Crystal record: InAl5Sb2As4 (Pm)

This crystal was derived from InAl5Sb6 (Pm; itself made from AlSb by substitution) by replacing 66.7% of the Sb by As in an ordered pattern.

r2SCAN: meta-GGA DFT (VASP), gave the structure
HSE06@PBE: hybrid DFT (GPAW), at the r2SCAN geometry
PBEsol: plane-wave DFT (VASP), relaxed for itself

Computing times, on virtual CPUs of a shared Intel Xeon server
Method | k-points | One run
r2SCAN (VASP) | 3×6×2 | not given
r2SCAN (GPAW) | 3×6×2 | 6.1 min on 8 CPUs
PBEsol (VASP) | 3×6×2 | not given
TPSS (VASP) | 3×6×2 | not given
HSE06@PBE (GPAW) | 2×3×1 | 67 s on 2 CPUs
One run is the wall time to compute the 12-atom cell from scratch, at fixed geometry with those k-points, plus any analysis of its bands, orbitals and charges, which differs between methods.

Spin-orbit coupling is left out of the properties listed below, though the crystal holds Sb.

Monoclinic, Pm (No. 6), with a = 7.234 Å, b = 4.185 Å, c = 10.252 Å, β = 90.1°
Al 1b (0.487, 1/2, 0.0063), 1a (0.682, 0, 0.6555), 1b (0.833, 1/2, 0.3356), 1b (0.156, 1/2, 0.6720), 1a (0.332, 0, 0.3231)
In 1a (0.009, 0, 0.0088)
As 1b (0.177, 1/2, 0.9134), 1b (0.837, 1/2, 0.5798), 1a (0.998, 0, 0.2647), 1b (0.499, 1/2, 0.2491)
Sb 1a (0.656, 0, 0.9117), 1a (0.334, 0, 0.5799)

Property | r2SCAN | HSE06@PBE | PBEsol
Band gap (eV) | 1.00 | 1.28 | 0.55
Formation energy (eV/atom) | −0.431 | n/a | −0.256
Volume per atom (Å³) | 25.86 | n/a | 25.78
Harmonic-mean electron mass (m_e) | n/a | n/a | 0.103

In r2SCAN the gap is direct; the valence edge is mainly Sb p and As p; the conduction edge is mainly As s and Al s.

At 0 K, the machine-learned potential PET-MAD-S 1.6 finds no imaginary vibration in a supercell of 24 atoms. Its r2SCAN energy of mixing from InAl5Sb6 and InAl5As6 in the Pm structure is +40 meV/atom.